Crystal record: Pb2InTaO6 (Pmm2)

This crystal was derived from Pb2InVO6 (Pmm2; itself made from PbTiO3 by substitution) by replacing V by Ta.

How was it computed?
The geometry is from rev-vdW-DF2 (VASP, 520 eV cutoff) under symmetry constraints. Single-point runs followed with the hybrid HSE06 (VASP) and r2SCAN+rVV10 (VASP).

Computing times, on virtual CPUs of a shared server
Method | k-points | One run
rev-vdW-DF2 (VASP) | 7×4×5 | 2.5 min on 2 CPUs
r2SCAN+rVV10 (VASP) | 7×4×5 | 6.9 min on 1 CPU
HSE06 (VASP) | 4×2×3 | 8.6 min on 4 CPUs
One run is the wall time to compute the 10-atom cell from scratch, at fixed geometry with those k-points, plus any analysis of its bands, orbitals and charges, which differs between methods.

The cell's proportions changed by 25% as it relaxed. A machine-learned potential finds that this structure, once disturbed, distorts and gains at least 17 meV per atom. The HSE06 k-mesh misses a band edge, which was reached by a step of 0.57 eV along the rev-vdW-DF2 bands. Spin-orbit coupling is left out of the properties listed below, though the crystal holds Pb.

Where are the atoms?
The crystal is orthorhombic, Pmm2 (No. 25), with a = 4.025 Å, b = 8.204 Å, c = 4.388 Å. Its sites are O 2h (1/2, 0.266, 0.521), 1a (0, 0, 0.527), 1c (1/2, 0, 0.954), 1b (0, 1/2, 0.494), 1d (1/2, 1/2, 0.004); Ta 1d (1/2, 1/2, 0.424); In 1c (1/2, 0, 0.425); Pb 2g (0, 0.225, 0.875). Ta has 5 O at 1.84 to 2.04 Å; In has 6 O at 2.06 to 2.32 Å; Pb has 8 O at 2.40 to 3.08 Å.

What does the calculation predict?
Property | Method and value
Band gap (eV) | rev-vdW-DF2 gives 2.55, HSE06 gives 3.63, r2SCAN+rVV10 gives 2.91
Formation energy (eV/atom) | rev-vdW-DF2 gives −2.009
Volume per atom (Å³) | rev-vdW-DF2 gives 14.49
Harmonic-mean electron mass (m_e) | rev-vdW-DF2 gives 0.390, r2SCAN+rVV10 gives 0.391

In rev-vdW-DF2 the gap is indirect; the valence edge is mainly O p and Pb s; the conduction edge is mainly Pb p.